Relaxed structures: Ta3Nb2VN6

One point defect at a time was put into Ta3Nb2VN6: N vacancy (next to 1 Nb, 3 Ta and 1 V); Nb vacancy (3-fold site); Nb vacancy (6-fold site). The perfect cell has 36 atoms. Its lattice was held, and the atoms relaxed.

Ta3Nb2VN6 (P3), relaxed in PBE:
{"group": "P3", "cell": {"a": 5.193, "c": 5.751}, "sites": [["N", "3d", 0.3941, 0.39, 0.5024], ["N", "3d", 0.3965, 0.3926, 0.9976], ["Nb", "1a", 0, 0, 0.0019], ["Nb", "1b", "1/3", "2/3", 0.7509], ["Ta", "1a", 0, 0, 0.4972], ["Ta", "1b", "1/3", "2/3", 0.2492], ["Ta", "1c", "2/3", "1/3", 0.249], ["V", "1c", "2/3", "1/3", 0.7516]]}

A neutral N vacancy (next to 1 Nb, 3 Ta and 1 V) in Ta3Nb2VN6 (P3), 36-atom cell, spin-polarized, relaxed in PBE:
35
Lattice="2.5966 4.4974 -5.7511 2.5966 -4.4974 -5.7511 -5.1932 0 -5.7511" pbc="T T T"
N -1.078 -1.78 -14.364
Ta 0.007 -0.023 -14.393
N 2.063 -0.015 -14.367
N -0.987 1.754 -14.358
N -1.037 -1.765 -11.495
Nb 0.016 -0.013 -11.493
N 2.061 -0.015 -11.516
N -1.003 1.767 -11.513
Ta 0 -3.019 -10.094
Ta -2.596 -1.496 -10.053
Ta 2.577 -1.518 -10.071
Ta -2.61 1.5 -10.068
Ta 2.603 1.497 -10.062
Ta 0.001 2.993 -10.077
N -1.01 -1.785 -8.612
N -3.203 -0.027 -8.61
Ta 0.018 -0.029 -8.632
N 2.053 -0.047 -8.6
N -1.002 1.761 -8.619
N 1.59 2.767 -8.62
Nb 0.021 -3.001 -7.185
V -2.597 -1.511 -7.183
Nb -2.61 1.491 -7.195
Nb 2.606 1.504 -7.183
V 0.006 3.011 -7.194
V 2.636 -1.459 -7.124
Nb 2.584 -4.48 -5.759
N -1.037 -1.76 -5.762
N -3.153 -0.033 -5.785
N -1.019 1.803 -5.819
N 1.55 2.74 -5.77
N 1.587 -2.68 -5.748
Nb -0.016 0.023 -5.732
N 2.041 0.002 -5.748
Ta -0.059 0.07 -2.896

A neutral Nb vacancy (3-fold site) in Ta3Nb2VN6 (P3), 36-atom cell, relaxed in PBE:
{"group": "R3", "cell": {"a": 8.995, "c": 17.253}, "sites": [["N", "9b", 0.0664, 0.531, 0.6677], ["N", "9b", 0.0683, 0.5318, 0.3346], ["N", "9b", 0.0705, 0.5335, 0.0008], ["N", "9b", 0.0725, 0.5343, 0.165], ["N", "9b", 0.074, 0.5345, 0.8315], ["N", "9b", 0.0742, 0.5356, 0.501], ["Nb", "3a", 0, 0, 0.3312], ["Nb", "3a", 0, 0, 0.6673], ["Nb", "9b", 0.0005, 0.6651, 0.7488], ["Ta", "3a", 0, 0, 0.166], ["Ta", "3a", 0, 0, 0.5013], ["Ta", "3a", 0, 0, 0.8331], ["Ta", "9b", 0.0001, 0.3348, 0.5847], ["Ta", "9b", 0.001, 0.6676, 0.9176], ["V", "9b", 0.0022, 0.3349, 0.0821]]}

A neutral Nb vacancy (6-fold site) in Ta3Nb2VN6 (P3), 36-atom cell, relaxed in PBE:
{"group": "R3", "cell": {"a": 8.995, "c": 17.253}, "sites": [["N", "9b", 0.0705, 0.8596, 0.6665], ["N", "9b", 0.0718, 0.8671, 0.3357], ["N", "9b", 0.0726, 0.867, 0.5002], ["N", "9b", 0.073, 0.8614, 0.8333], ["N", "9b", 0.0732, 0.87, 0.9991], ["N", "9b", 0.0752, 0.8713, 0.1652], ["Nb", "3a", 0, 0, 0.0807], ["Nb", "3a", 0, 0, 0.4188], ["Nb", "9b", 0.0019, 0.3381, 0.3324], ["Ta", "3a", 0, 0, 0.2507], ["Ta", "3a", 0, 0, 0.5924], ["Ta", "3a", 0, 0, 0.9083], ["Ta", "9b", 0.0015, 0.3306, 0.8347], ["Ta", "9b", 0.003, 0.6671, 0.9168], ["V", "9b", 0.0066, 0.672, 0.7493]]}
